Relaxed structures: HfNb2N3

Biaxial strain was applied to HfNb2N3 in the (110) plane. Positive strain is tensile. Indices refer to the conventional cell of the ordered crystal (I4/mmm). On the cubic axes of the simpler crystal in which Nb and Hf aren't told apart, (110) is of the type {100}. The atoms and the rest of the lattice relaxed, so that the only stress is the imposed one.

HfNb2N3 (I4/mmm), unstable to distortion according to a learned potential, relaxed in r2SCAN:
{"group": "I4/mmm", "cell": {"a": 3.138, "c": 13.577}, "sites": [["Hf", "2a", 0, 0, 0], ["N", "2b", 0, 0, 0.5], ["N", "4e", 0, 0, 0.1591], ["Nb", "4e", 0, 0, 0.3209]]}

HfNb2N3 (I4/mmm), +0.5% biaxial strain in the (110) plane, relaxed in r2SCAN:
{"group": "Fmmm", "cell": {"a": 4.43, "b": 4.461, "c": 13.645}, "sites": [["Hf", "4a", 0, 0, 0], ["N", "4b", 0, 0, 0.5], ["N", "8i", 0, 0, 0.1589], ["Nb", "8i", 0, 0, 0.3206]]}

HfNb2N3 (I4/mmm), +0.5% biaxial strain in the (110) plane, relaxed in PBEsol:
{"group": "Fmmm", "cell": {"a": 4.408, "b": 4.439, "c": 13.441}, "sites": [["Hf", "4a", 0, 0, 0], ["N", "4b", 0, 0, 0.5], ["N", "8i", 0, 0, 0.1623], ["Nb", "8i", 0, 0, 0.3239]]}

HfNb2N3 (I4/mmm), +1% biaxial strain in the (110) plane, relaxed in r2SCAN:
{"group": "Fmmm", "cell": {"a": 4.421, "b": 4.483, "c": 13.713}, "sites": [["Hf", "4a", 0, 0, 0], ["N", "4b", 0, 0, 0.5], ["N", "8i", 0, 0, 0.1588], ["Nb", "8i", 0, 0, 0.3203]]}

HfNb2N3 (I4/mmm), +1% biaxial strain in the (110) plane, relaxed in PBEsol:
{"group": "Fmmm", "cell": {"a": 4.4, "b": 4.461, "c": 13.508}, "sites": [["Hf", "4a", 0, 0, 0], ["N", "4b", 0, 0, 0.5], ["N", "8i", 0, 0, 0.162], ["Nb", "8i", 0, 0, 0.3233]]}

HfNb2N3 (I4/mmm), +1.5% biaxial strain in the (110) plane, relaxed in r2SCAN:
{"group": "Fmmm", "cell": {"a": 4.413, "b": 4.505, "c": 13.781}, "sites": [["Hf", "4a", 0, 0, 0], ["N", "4b", 0, 0, 0.5], ["N", "8i", 0, 0, 0.1587], ["Nb", "8i", 0, 0, 0.3199]]}

HfNb2N3 (I4/mmm), +1.5% biaxial strain in the (110) plane, relaxed in PBEsol:
{"group": "Fmmm", "cell": {"a": 4.393, "b": 4.483, "c": 13.575}, "sites": [["Hf", "4a", 0, 0, 0], ["N", "4b", 0, 0, 0.5], ["N", "8i", 0, 0, 0.1617], ["Nb", "8i", 0, 0, 0.3228]]}

HfNb2N3 (I4/mmm), +1.5% biaxial strain in the (110) plane, other dimensions held, relaxed in r2SCAN:
{"group": "Fmmm", "cell": {"a": 4.438, "b": 4.505, "c": 13.781}, "sites": [["Hf", "4a", 0, 0, 0], ["N", "4b", 0, 0, 0.5], ["N", "8i", 0, 0, 0.1588], ["Nb", "8i", 0, 0, 0.32]]}

HfNb2N3 (I4/mmm), +1.5% biaxial strain in the (110) plane, other dimensions held, relaxed in PBEsol:
{"group": "Fmmm", "cell": {"a": 4.417, "b": 4.483, "c": 13.575}, "sites": [["Hf", "4a", 0, 0, 0], ["N", "4b", 0, 0, 0.5], ["N", "8i", 0, 0, 0.1618], ["Nb", "8i", 0, 0, 0.3228]]}
